Crystal record: WGeSi2O8 (Pm)

WGeSi2O8 was built from SnGeSi2O8 (Pm; itself made from SiO2 by substitution) by replacing Sn by W.

Structure relaxed by PBE in the program ABINIT. Relaxed separately: the machine-learned potential PET-OMAD-S.

Computing times, on virtual CPUs of a shared server
Method | k-points | One run
PBE (ABINIT) | 6×9×3 | 6 min on 16 CPUs
mBJ (VASP) | 6×9×3 | not given
PET-OMAD-S | n/a | under 1 s on 1 CPU
One run is the wall time to compute the 12-atom cell from scratch, at fixed geometry with those k-points, plus any analysis of its bands, orbitals and charges, which differs between methods.

Property | PBE | PET-OMAD-S
Formation energy (eV/atom) | −2.090 | n/a
Volume per atom (Å³) | 9.21 | 9.02
Bulk modulus (GPa) | n/a | 261

It has no band gap in PBE.

At 0 K, PET-OMAD-S finds no imaginary vibration at the zone centre.

data_WGeSi2O8
_symmetry_space_group_name_H-M 'Pm'
_symmetry_Int_Tables_number 6
_cell_length_a 4.465
_cell_length_b 2.742
_cell_length_c 9.024
_cell_angle_alpha 90
_cell_angle_beta 91.4
_cell_angle_gamma 90
loop_
_atom_site_label
_atom_site_fract_x
_atom_site_fract_y
_atom_site_fract_z
O1 0.6904 0 0.3663
O2 0.1699 0.5 0.4145
O3 0.2808 0 0.167
O4 0.7556 0.5 0.1058
O5 0.703 0 0.8254
O6 0.2492 0.5 0.8784
O7 0.3234 0 0.6416
O8 0.8201 0.5 0.5992
Si1 0.5085 0.5 0.7342
Si2 0.0017 0 0.5072
Ge1 0.4945 0.5 0.2666
W1 0.0027 0 0.9939

Si has 6 O at 1.76 to 1.87 Å; Ge has 6 O at 1.85 to 1.99 Å; W has 6 O at 1.97 to 2.06 Å.